BaCaCu4Si4 (Cmmm)

This crystal was modelled from CaAu2Ge2 (I4/mmm) by replacing Ge by Si, then replacing 50% of the Ca by Ba in an ordered pattern, then replacing Au by Cu.

How was it computed?
r2SCAN: meta-GGA DFT (our DFT code), gave the structure
HSE06: hybrid DFT (our DFT code), relaxed for itself
PBEsol: plane-wave DFT (our DFT code), relaxed for itself
MACE-MPA-0: machine-learned potential, relaxed for itself

Computing times, on virtual CPUs of a shared AMD EPYC server
Method | k-points | One run
r2SCAN (our DFT code) | 6×6×5 | 58 s on 1 CPU
PBEsol (our DFT code) | 6×6×5 | 37 s on 1 CPU
SCAN (VASP) | 6×6×5 | not given
rMS-RPBEl (VASP) | 6×6×5 | not given
HSE06 (our DFT code) | 6×6×5 | 48 s on 6 CPUs
MACE-MPA-0 | n/a | under 1 s on 1 CPU
One run is the wall time to compute the 10-atom cell from scratch, at fixed geometry with those k-points, plus any analysis of its bands, orbitals and charges, which differs between methods.

HSE06 tends to make a metal's bands too wide and its moments too large, so a GGA is often nearer to measurement. The density of states is a broadened average over interpolated bands, and can be 20% or more from the value at the Fermi level itself.

Where are the atoms?
{"space_group": "Cmmm (No. 65)", "abc_angstrom": [5.909, 9.911, 5.974], "angles": [90, 90, 90], "sites": [["Ba", "2a", 0, 0, 0], ["Ca", "2c", 0, 0.5, 0.5], ["Si", "4j", 0, 0.123, 0.5], ["Si", "4i", 0, 0.3721, 0], ["Cu", "8m", 0.25, 0.25, 0.2625]]}

What is known of its stability?
At 0 K, r2SCAN finds no imaginary vibration at the zone centre.

What does the calculation predict?
Property | r2SCAN | HSE06 | PBEsol | MACE-MPA-0
Formation energy (eV/atom) | −0.320 | −0.283 | −0.358 | −0.310
Volume per atom (Å³) | 17.49 | 17.74 | 17.02 | 17.90
Bulk modulus (GPa) | n/a | 83 | 93 | 78
Density of states at E_F (states/eV per atom) | 0.36 | 0.31 | 0.38 | n/a
Shear modulus (GPa) | n/a | 50 | 50 | 45
Debye temperature from elasticity (K) | n/a | 398 | 397 | 376
Highest phonon at Γ (cm⁻¹) | 354 | 365 | 368 | 352

It has no band gap in r2SCAN, and the states at the Fermi level are mainly Si p. It has none in HSE06 either.